Relaxed structures: Ga5Al2P4Sb3

In Ga5Al2P4Sb3, one Sb atom in 9 (site 2 of 3) was replaced by S or Ge. All runs used one cell of 42 atoms, in which the atoms and the lattice relaxed.

Ga5Al2P4Sb3 (Cm), relaxed in r2SCAN+D3(BJ)-ATM:
{"group": "Cm", "cell": {"a": 7.021, "b": 4.052, "c": 23.418, "beta": 95.74}, "sites": [["Al", "2a", 0.142, 0, 0.4255], ["Al", "2a", 0.2909, 0, 0.8726], ["Ga", "2a", 0.0015, 0, 0.0043], ["Ga", "2a", 0.0715, 0.5, 0.7144], ["Ga", "2a", 0.2119, 0.5, 0.1358], ["Ga", "2a", 0.3611, 0.5, 0.5835], ["Ga", "2a", 0.4223, 0, 0.2671], ["P", "2a", 0.0352, 0, 0.1055], ["P", "2a", 0.2456, 0.5, 0.2372], ["P", "2a", 0.3246, 0, 0.9737], ["P", "2a", 0.3946, 0.5, 0.6839], ["Sb", "2a", 0.109, 0.5, 0.8273], ["Sb", "2a", 0.1795, 0, 0.5389], ["Sb", "2a", 0.4602, 0, 0.3803]]}

S substituting for Sb (site 2 of 3) in Ga5Al2P4Sb3 (Cm), 1 in 9, relaxed in r2SCAN:
42
Lattice="-6.0966 3.5199 0.0036 -6.0908 -3.5098 0.0018 -2.0426 1.1793 23.2353" pbc="T T T"
P -10.154 1.178 0.627
P -6.092 1.176 0.613
P -2.03 1.172 0.612
Al -10.153 1.178 2.988
Al -6.092 1.175 2.967
Al -2.029 1.172 2.965
Sb -6.094 -1.166 4.036
Sb -4.06 2.335 4.038
Sb -8.115 2.352 4.04
Ga -6.106 -1.159 6.669
Ga -4.066 2.335 6.671
Ga -8.118 2.357 6.673
P -12.155 0.03 7.395
P -8.157 0.025 7.393
P -4.064 -0.034 7.391
Ga -4.067 -0.084 9.726
Ga -12.114 0.057 9.73
Ga -8.202 0.051 9.729
S -10.159 1.181 10.67
Sb -6.092 1.18 10.758
Sb -2.034 1.169 10.756
Al -10.171 1.188 13.126
Al -6.108 1.183 13.399
Al -2.045 1.181 13.397
Sb -6.048 -1.193 14.341
Sb -10.167 -1.091 14.341
Sb -8.195 2.324 14.341
Ga -6.088 -1.17 17.02
Ga -10.17 -1.131 17.02
Ga -8.162 2.346 17.02
P -8.131 0.01 17.693
P -4.073 0.02 17.691
P -6.116 3.521 17.693
Ga -8.132 0.011 20.073
Ga -4.073 0.014 20.071
Ga -6.111 3.524 20.073
P -10.167 1.186 20.766
P -6.104 1.181 20.773
P -2.041 1.179 20.771
Ga -8.131 -2.33 23.141
Ga -10.167 1.186 23.137
Ga -6.104 1.181 23.141

S substituting for Sb (site 2 of 3) in Ga5Al2P4Sb3 (Cm), 1 in 9, relaxed in PBEsol:
42
Lattice="-6.0731 3.5063 0.0038 -6.0674 -3.4964 0.0019 -2.0353 1.1751 23.182" pbc="T T T"
P -10.115 1.173 0.618
P -6.069 1.171 0.601
P -2.022 1.167 0.599
Al -10.114 1.173 2.977
Al -6.069 1.17 2.952
Al -2.021 1.167 2.95
Sb -6.072 -1.161 4.033
Sb -8.082 2.343 4.036
Sb -4.044 2.324 4.034
Ga -6.086 -1.152 6.657
Ga -4.052 2.325 6.658
Ga -8.086 2.35 6.66
P -12.111 0.03 7.372
P -8.126 0.025 7.371
P -4.049 -0.032 7.368
Ga -4.051 -0.086 9.7
Ga -12.065 0.058 9.704
Ga -8.171 0.051 9.704
S -10.119 1.176 10.628
Sb -6.068 1.176 10.741
Sb -2.026 1.164 10.739
Al -10.132 1.183 13.073
Al -8.105 -2.319 13.377
Al -6.085 1.179 13.377
Sb -6.015 -1.193 14.32
Sb -10.128 -1.076 14.32
Sb -8.173 2.31 14.32
Ga -6.063 -1.166 16.989
Ga -10.131 -1.125 16.988
Ga -8.132 2.337 16.988
P -8.098 0.009 17.654
P -4.058 0.022 17.653
P -6.095 3.506 17.655
Ga -8.1 0.01 20.03
Ga -4.057 0.015 20.028
Ga -6.088 3.51 20.03
P -8.101 -2.322 20.724
P -10.128 1.181 20.714
P -6.081 1.177 20.724
Ga -8.1 -2.321 23.088
Ga -10.129 1.182 23.082
Ga -6.082 1.176 23.088

S substituting for Sb (site 2 of 3) in Ga5Al2P4Sb3 (Cm), 1 in 9, relaxed in r2SCAN+D3(BJ)-ATM:
42
Lattice="-6.0714 3.5053 0.0031 -6.0656 -3.4952 0.0016 -2.0329 1.1737 23.1475" pbc="T T T"
P -10.112 1.173 0.621
P -6.067 1.171 0.607
P -2.022 1.167 0.606
Al -10.111 1.173 2.974
Al -6.066 1.17 2.953
Al -2.02 1.167 2.951
Sb -6.069 -1.161 4.024
Sb -8.08 2.342 4.027
Sb -4.043 2.325 4.025
Ga -6.082 -1.154 6.646
Ga -8.083 2.348 6.649
Ga -4.049 2.324 6.647
P -12.105 0.03 7.366
P -8.123 0.025 7.364
P -4.047 -0.034 7.362
Ga -4.05 -0.085 9.689
Ga -12.062 0.058 9.692
Ga -8.167 0.05 9.692
S -10.115 1.175 10.627
Sb -6.065 1.176 10.719
Sb -2.025 1.163 10.718
Al -10.128 1.183 13.07
Al -2.036 1.176 13.349
Al -6.082 1.179 13.35
Sb -6.02 -1.189 14.29
Sb -10.124 -1.084 14.29
Sb -8.163 2.313 14.29
Ga -6.061 -1.165 16.958
Ga -10.127 -1.126 16.957
Ga -8.128 2.336 16.957
P -8.096 0.009 17.625
P -4.055 0.02 17.623
P -6.091 3.505 17.625
Ga -8.097 0.01 19.996
Ga -4.055 0.013 19.995
Ga -6.084 3.508 19.997
P -10.123 1.18 20.685
P -6.078 1.176 20.693
P -2.031 1.173 20.691
Ga -10.124 1.18 23.048
Ga -8.097 -2.321 23.053
Ga -6.078 1.175 23.053

Ge substituting for Sb (site 2 of 3) in Ga5Al2P4Sb3 (Cm), 1 in 9, spin-polarized, relaxed in r2SCAN:
42
Lattice="-6.0545 3.4956 0 -6.0542 -3.495 0 -2.0184 1.1653 23.4288" pbc="T T T"
P -10.091 1.166 0.622
P -6.055 1.165 0.618
P -2.018 1.166 0.618
Al -10.09 1.165 2.984
Al -6.055 1.165 2.978
Al -2.018 1.166 2.978
Sb -6.056 -1.164 4.084
Sb -8.07 2.332 4.084
Sb -4.036 2.328 4.084
Ga -10.091 -1.163 6.741
Ga -6.053 -1.165 6.741
Ga -8.074 2.33 6.741
P -12.106 0.003 7.457
P -8.076 0.003 7.457
P -4.037 -0.003 7.457
Ga -4.036 -0.149 9.82
Ga -11.98 0.075 9.82
Ga -8.201 0.075 9.819
Ge -10.091 1.166 10.81
Sb -6.054 1.165 10.796
Sb -2.018 1.165 10.796
Al -10.091 1.166 13.272
Al -6.055 1.166 13.438
Al -2.018 1.165 13.438
Sb -6.02 -1.184 14.492
Sb -10.091 -1.125 14.492
Sb -8.107 2.311 14.492
Ga -10.09 -1.158 17.131
Ga -6.048 -1.168 17.131
Ga -8.078 2.327 17.131
P -8.069 -0.002 17.86
P -4.036 0.004 17.86
P -6.058 3.493 17.86
Ga -8.071 0 20.225
Ga -4.036 0.002 20.225
Ga -6.056 3.495 20.225
P -10.091 1.166 20.949
P -6.055 1.165 20.953
P -2.018 1.165 20.953
Ga -10.092 1.166 23.313
Ga -6.055 1.165 23.315
Ga -2.018 1.166 23.315

Ge substituting for Sb (site 2 of 3) in Ga5Al2P4Sb3 (Cm), 1 in 9, spin-polarized, relaxed in PBEsol:
42
Lattice="-6.0335 3.4834 -0.0006 -6.0315 -3.48 -0.0003 -2.0096 1.1603 23.3924" pbc="T T T"
P -10.054 1.163 0.607
P -6.033 1.162 0.604
P -2.011 1.162 0.604
Al -10.054 1.163 2.965
Al -6.033 1.162 2.96
Al -2.011 1.162 2.96
Sb -6.033 -1.158 4.081
Sb -8.041 2.325 4.081
Sb -4.022 2.319 4.081
Ga -10.054 -1.155 6.73
Ga -6.03 -1.16 6.73
Ga -8.046 2.322 6.73
P -12.063 0.004 7.438
P -8.045 0.003 7.438
P -4.021 -0.001 7.439
Ga -4.023 -0.145 9.793
Ga -11.939 0.078 9.793
Ga -8.171 0.076 9.793
Ge -10.053 1.163 10.785
Sb -6.032 1.162 10.773
Sb -2.011 1.161 10.774
Al -10.054 1.163 13.243
Al -6.032 1.162 13.411
Al -2.01 1.161 13.411
Sb -5.992 -1.182 14.489
Sb -10.051 -1.116 14.489
Sb -8.079 2.3 14.489
Ga -10.052 -1.152 17.126
Ga -6.025 -1.163 17.126
Ga -8.048 2.319 17.126
P -8.038 -0.001 17.837
P -4.02 0.004 17.838
P -6.035 3.48 17.838
Ga -8.04 0.001 20.199
Ga -4.02 0.002 20.199
Ga -6.034 3.482 20.199
P -10.053 1.163 20.914
P -6.031 1.161 20.919
P -2.01 1.16 20.919
Ga -10.054 1.163 23.275
Ga -6.032 1.161 23.279
Ga -2.01 1.161 23.279

Ge substituting for Sb (site 2 of 3) in Ga5Al2P4Sb3 (Cm), 1 in 9, spin-polarized, relaxed in r2SCAN+D3(BJ)-ATM:
42
Lattice="-6.0277 3.4801 0 -6.0274 -3.4796 0 -2.0094 1.1601 23.3522" pbc="T T T"
P -10.046 1.16 0.618
P -6.028 1.16 0.614
P -2.009 1.161 0.614
Al -10.046 1.16 2.972
Al -6.028 1.16 2.966
Al -2.009 1.161 2.966
Sb -6.029 -1.159 4.075
Sb -8.034 2.322 4.074
Sb -4.019 2.317 4.074
Ga -10.046 -1.158 6.722
Ga -6.026 -1.16 6.722
Ga -8.039 2.32 6.722
P -12.053 0.002 7.432
P -8.04 0.002 7.432
P -4.019 -0.003 7.432
Ga -4.018 -0.148 9.787
Ga -11.927 0.075 9.787
Ga -8.165 0.074 9.787
Ge -10.046 1.16 10.772
Sb -6.028 1.16 10.758
Sb -2.009 1.16 10.758
Al -10.046 1.16 13.223
Al -6.028 1.16 13.389
Al -2.009 1.16 13.389
Sb -5.993 -1.18 14.449
Sb -10.046 -1.119 14.449
Sb -8.072 2.3 14.449
Ga -10.045 -1.153 17.078
Ga -6.021 -1.163 17.078
Ga -8.042 2.317 17.078
P -8.033 -0.002 17.802
P -4.018 0.004 17.802
P -6.031 3.478 17.802
Ga -8.035 0 20.159
Ga -4.018 0.002 20.159
Ga -6.029 3.479 20.159
P -10.046 1.161 20.88
P -6.028 1.16 20.884
P -2.009 1.16 20.884
Ga -10.047 1.161 23.236
Ga -6.028 1.16 23.239
Ga -2.009 1.161 23.239
